Relaxed structures: Ga

Films of Ga with (010) faces were cut to different thicknesses. Each has the bulk's composition, and bare surfaces. The in-plane lattice was held at the bulk's, and all atoms relaxed.

The (010) surface of Ga (Cmce), 3.8 Å film, relaxed in PBEsol (GPAW):
4
Lattice="4.4974 0 0 0 4.5118 0 0 0 14.4405" pbc="T T F"
Ga 2.249 2.677 6.546
Ga 0 4.09 6.546
Ga 2.249 0.421 7.894
Ga 0 1.835 7.894

The (010) surface of Ga (Cmce), 7.6 Å film, relaxed in PBEsol (GPAW):
8
Lattice="4.4974 0 0 0 4.5118 0 0 0 18.2633" pbc="T T F"
Ga 2.249 2.647 6.411
Ga 0 4.12 6.411
Ga 2.249 0.412 7.915
Ga 0 1.843 7.915
Ga 0 2.668 10.348
Ga 2.249 4.099 10.348
Ga 0 0.392 11.852
Ga 2.249 1.864 11.852
